Ag3Sn4 (R-3m)

This crystal was built from Au3Sn4 (C2/m) by replacing Au by Ag.

We optimised the atoms and lattice with plane-wave PBEsol in our DFT code, keeping the symmetry. For comparison we relaxed it with the hybrid HSE06 (our DFT code), the machine-learned potential SevenNet-l3i5 and r2SCAN (our DFT code).

Computing times, on virtual CPUs of a shared AMD EPYC server
Method | k-points | One run
PBEsol (our DFT code) | 9×9×4 | 43 s on 1 CPU
r2SCAN (our DFT code) | 9×9×4 | 58 s on 1 CPU
mTASK (VASP) | 9×9×4 | not given
HSE06 (our DFT code) | 7×7×3 | 57 s on 4 CPUs
SevenNet-l3i5 | n/a | under 1 s on 1 CPU
One run is the wall time to compute the 7-atom cell from scratch, at fixed geometry with those k-points, plus any analysis of its bands, orbitals and charges, which differs between methods.

PBEsol: This metal's shear constants change too much with the k-mesh or smearing to give. HSE06 tends to make a metal's bands too wide and its moments too large, so a GGA is often nearer to measurement. The density of states is a broadened average over interpolated bands, and can be 20% or more from the value at the Fermi level itself.

Formation energy (eV/atom): PBEsol gives −0.004, HSE06 gives 0.096, SevenNet-l3i5 gives 0.019, r2SCAN gives 0.111
Volume per atom (Å³): PBEsol gives 23.45, HSE06 gives 24.22, SevenNet-l3i5 gives 24.86, r2SCAN gives 24.11
Bulk modulus (GPa): PBEsol gives 71, SevenNet-l3i5 gives 61, r2SCAN gives 65
Density of states at E_F (states/eV per atom): PBEsol gives 0.45, HSE06 gives 0.41, r2SCAN gives 0.44
Highest phonon at Γ (cm⁻¹): PBEsol gives 173, HSE06 gives 166, SevenNet-l3i5 gives 147, r2SCAN gives 165

It has no band gap in PBEsol. It has none in HSE06 either.

At 0 K, SevenNet-l3i5 finds no imaginary vibration in a supercell of 28 atoms.

The crystal is trigonal (R-3m). Its primitive cell in extended XYZ format, in Å:
7
Lattice="3.8843 -2.2427 0.0322 3.8843 2.2427 0.0322 -2.6678 0 9.4001" pbc="T T T"
Sn -0.047 0 5.643
Sn 5.148 0 3.821
Sn 2.579 0 1.293
Sn 2.522 0 8.172
Ag 0 0 0
Ag -0.023 0 2.741
Ag 5.124 0 6.723